Relaxed structures: HgO

In HgO, one O atom in 16 was replaced by N, P or Br. All runs used one cell of 32 atoms, in which the atoms and the lattice relaxed.

N substituting for O in HgO (Pnma), 1 in 16, spin-polarized, relaxed in r2SCAN+D3(BJ):
32
Lattice="-6.6465 -5.5176 0.0087 6.6465 -5.5176 -0.0087 -0.0095 5.5176 7.1178" pbc="T T T"
O -0.896 -6.897 0.294
N -0.893 -1.379 0.312
Hg -0.759 -9.641 0.872
Hg -0.759 -4.153 0.872
Hg 2.562 -4.152 0.887
Hg -4.084 -4.125 0.896
O 2.412 -6.897 1.513
O 2.399 -1.379 1.499
O -2.406 -4.131 2.05
O 4.241 -4.145 2.041
Hg 0.75 -6.897 2.673
Hg -2.57 -1.379 2.701
Hg 0.752 -1.379 2.698
Hg 4.068 -1.379 2.655
O 0.897 -4.138 3.263
O 0.897 1.38 3.263
O -0.922 -6.897 3.829
O -0.914 -1.379 3.884
Hg -0.773 -4.137 4.434
Hg 2.551 -4.143 4.443
Hg -0.773 1.378 4.434
Hg -4.096 -4.133 4.451
O -4.231 -1.379 5.064
O 2.415 -1.379 5.052
O -2.426 -4.128 5.617
O -2.426 1.369 5.617
Hg -2.563 -1.379 6.23
Hg 0.76 -1.379 6.228
Hg 4.092 -1.379 6.224
Hg 0.752 4.138 6.231
O 0.896 -4.104 6.83
O 0.896 1.345 6.83

N substituting for O in HgO (Pnma), 1 in 16, spin-polarized, relaxed in rVV10:
32
Lattice="-6.7729 -5.5673 0.0148 6.7729 -5.5673 -0.0148 -0.016 5.5673 7.2649" pbc="T T T"
O -0.911 -6.959 0.314
N -0.902 -1.392 0.328
Hg -0.782 -9.735 0.885
Hg -4.17 -4.162 0.921
Hg -0.782 -4.183 0.885
Hg 2.603 -4.189 0.906
O 2.455 -6.959 1.532
O 2.449 -1.392 1.516
O -2.455 -4.167 2.104
O 4.318 -4.185 2.089
Hg 0.764 -6.959 2.731
Hg 4.149 -1.392 2.706
Hg -2.619 -1.392 2.756
Hg 0.77 -1.392 2.751
O 0.91 -4.172 3.318
O 0.91 1.388 3.318
O -0.94 -6.959 3.922
O -0.93 -1.392 3.972
Hg -0.794 -4.171 4.522
Hg 2.593 -4.18 4.535
Hg -0.794 1.387 4.522
Hg -4.18 -4.171 4.55
O 2.46 -1.392 5.15
O -4.318 -1.392 5.163
O -2.475 -4.161 5.745
O -2.475 1.377 5.745
Hg -2.616 -1.392 6.362
Hg 0.774 -1.392 6.361
Hg 4.173 -1.392 6.353
Hg 0.76 4.176 6.359
O 0.9 -4.135 6.959
O 0.9 1.351 6.959

P substituting for O in HgO (Pnma), 1 in 16, spin-polarized, relaxed in r2SCAN+D3(BJ):
32
Lattice="-6.7086 -5.516 0.0192 6.7086 -5.516 -0.0192 -0.0207 5.516 7.2215" pbc="T T T"
O -0.892 -6.895 0.348
P -0.896 -1.379 0.454
Hg -0.731 -9.593 0.882
Hg -0.731 -4.197 0.882
Hg 2.622 -4.162 0.901
Hg -4.087 -4.111 0.921
O 2.437 -6.895 1.61
O 2.406 -1.379 1.574
O 4.306 -4.082 2.04
O -2.403 -4.192 2.06
Hg 0.741 -6.895 2.712
Hg 4.107 -1.379 2.674
Hg -2.627 -1.379 2.853
Hg 0.788 -1.379 2.85
O 0.849 -4.148 3.326
O 0.849 1.39 3.326
O -0.939 -6.895 3.855
O -0.935 -1.379 4.017
Hg -0.833 -4.152 4.482
Hg -4.185 -4.126 4.498
Hg 2.524 -4.147 4.479
Hg -0.833 1.394 4.482
O 2.276 -1.379 5.007
O -4.116 -1.379 5.063
O -2.502 -4.148 5.647
O -2.502 1.39 5.647
Hg 3.98 -1.379 6.182
Hg -5.792 -1.379 6.254
Hg -2.521 -1.379 6.32
Hg 0.714 -1.379 6.31
O 0.944 -4.012 6.954
O 0.944 1.254 6.954

P substituting for O in HgO (Pnma), 1 in 16, spin-polarized, relaxed in rVV10:
32
Lattice="-6.8366 -5.5724 0.0305 6.8366 -5.5724 -0.0305 -0.0328 5.5724 7.3708" pbc="T T T"
O -0.91 -6.966 0.365
P -0.902 -1.393 0.476
Hg -0.765 -9.679 0.896
Hg -0.765 -4.252 0.896
Hg -4.184 -4.156 0.95
Hg 2.653 -4.203 0.919
O 2.48 -6.966 1.627
O 2.453 -1.393 1.591
O -2.465 -4.241 2.119
O 4.372 -4.118 2.088
Hg 4.188 -1.393 2.721
Hg 0.755 -6.966 2.769
Hg -2.682 -1.393 2.914
Hg 0.809 -1.393 2.912
O 0.866 -4.185 3.382
O 0.866 1.398 3.382
O -0.954 -6.966 3.949
O -0.957 -1.393 4.107
Hg -4.265 -4.169 4.603
Hg -0.849 -4.192 4.574
Hg 2.572 -4.19 4.573
Hg -0.849 1.406 4.574
O 2.314 -1.393 5.101
O -4.209 -1.393 5.16
O -2.545 -4.192 5.781
O -2.545 1.406 5.781
Hg 4.06 -1.393 6.304
Hg -5.919 -1.393 6.388
Hg 0.727 -1.393 6.445
Hg -2.583 -1.393 6.452
O 0.936 -4.042 7.082
O 0.936 1.255 7.082

Br substituting for O in HgO (Pnma), 1 in 16, relaxed in r2SCAN+D3(BJ):
32
Lattice="-6.7897 -5.6696 -0.2147 6.7962 -5.6774 0.2149 0.2333 5.6733 7.2362" pbc="T T T"
O 1.078 -9.862 0.094
Br -0.836 -1.537 0.11
O -0.913 -7.401 0.271
Hg -0.574 -4.54 0.899
Hg 2.693 -4.499 0.98
Hg -3.935 -3.996 1.004
Hg 6.071 -4.143 1.368
O 2.438 -1.223 1.508
O 2.571 -7.178 1.843
O -2.189 -4.201 2.087
O 4.239 -4.217 2.29
Hg -2.64 -6.983 2.414
Hg 0.786 -7.138 2.817
Hg 0.833 -1.289 2.794
Hg -2.585 -1.374 2.865
O 0.962 -4.164 3.245
O 0.904 1.479 3.465
O -1.045 -7.056 3.704
O -0.858 -1.309 3.971
Hg -0.756 -4.306 4.354
Hg 2.67 -4.022 4.392
Hg -0.807 1.475 4.57
Hg 2.585 1.377 4.654
O 2.461 -1.462 4.902
O -3.986 -1.812 5.1
O -2.433 -4.5 5.517
O -2.575 1.643 5.559
Hg 4.234 -1.387 6.018
Hg 0.931 -1.569 6.249
Hg -4.944 -0.339 6.17
Hg -2.295 -1.864 6.262
O 1.324 0.88 6.989

Br substituting for O in HgO (Pnma), 1 in 16, relaxed in rVV10:
32
Lattice="-6.9186 -5.7197 -0.2148 6.9274 -5.7304 0.2211 0.2357 5.7208 7.3692" pbc="T T T"
O 1.08 -9.934 0.06
Br -0.836 -1.547 0.168
O -0.939 -7.444 0.292
Hg -0.601 -4.578 0.907
Hg 2.736 -4.525 1.002
Hg -4.026 -4.037 1.004
Hg 6.177 -4.177 1.388
O 2.499 -1.241 1.527
O 2.62 -7.248 1.853
O -2.251 -4.273 2.132
O 4.315 -4.271 2.35
Hg -2.673 -7.049 2.467
Hg 0.812 -7.211 2.881
Hg -2.632 -1.383 2.908
Hg 0.865 -1.315 2.854
O 0.989 -4.217 3.303
O 0.914 1.479 3.515
O -1.053 -7.125 3.803
O -0.872 -1.324 4.056
Hg -0.767 -4.351 4.437
Hg 2.73 -4.053 4.486
Hg 2.627 1.38 4.746
Hg -0.82 1.476 4.667
O 2.51 -1.472 4.998
O -4.045 -1.833 5.152
O -2.475 -4.555 5.64
O -2.618 1.688 5.691
Hg 4.333 -1.398 6.148
Hg -5.084 -0.377 6.258
Hg -2.336 -1.872 6.368
Hg 0.958 -1.58 6.387
O 1.341 0.911 7.106
